Relaxed structures: Ti6InAlC2

Shear strain was applied to Ti6InAlC2 between [001] and [100]. The strain is the decrease of the right angle between them, in hundredths of a radian. Only the atoms relaxed in the strained cells.

Ti6InAlC2 (P4/mmm), +2.25% shear strain between [001] and [100], relaxed in PBEsol:
{"group": "P2/m", "cell": {"a": 4.17, "b": 4.17, "c": 8.332, "beta": 91.29}, "sites": [["Al", "1c", 0, 0, 0.5], ["C", "2n", 0.4988, 0.5, 0.2491], ["In", "1a", 0, 0, 0], ["Ti", "1e", 0.5, 0.5, 0], ["Ti", "1h", 0.5, 0.5, 0.5], ["Ti", "2m", 0.4994, 0, 0.2595], ["Ti", "2n", 0.0009, 0.5, 0.7406]]}

Ti6InAlC2 (P4/mmm), +4.5% shear strain between [001] and [100], relaxed in PBEsol:
{"group": "P2/m", "cell": {"a": 4.171, "b": 4.17, "c": 8.334, "beta": 92.58}, "sites": [["Al", "1c", 0, 0, 0.5], ["C", "2n", 0.4976, 0.5, 0.2491], ["In", "1a", 0, 0, 0], ["Ti", "1e", 0.5, 0.5, 0], ["Ti", "1h", 0.5, 0.5, 0.5], ["Ti", "2m", 0.4989, 0, 0.2596], ["Ti", "2n", 0.0019, 0.5, 0.7406]]}

Ti6InAlC2 (P4/mmm), +6.75% shear strain between [001] and [100], relaxed in PBEsol:
{"group": "P2/m", "cell": {"a": 4.172, "b": 4.17, "c": 8.337, "beta": 93.87}, "sites": [["Al", "1c", 0, 0, 0.5], ["C", "2n", 0.4964, 0.5, 0.2491], ["In", "1a", 0, 0, 0], ["Ti", "1e", 0.5, 0.5, 0], ["Ti", "1h", 0.5, 0.5, 0.5], ["Ti", "2m", 0.4983, 0, 0.2597], ["Ti", "2n", 0.0028, 0.5, 0.7407]]}
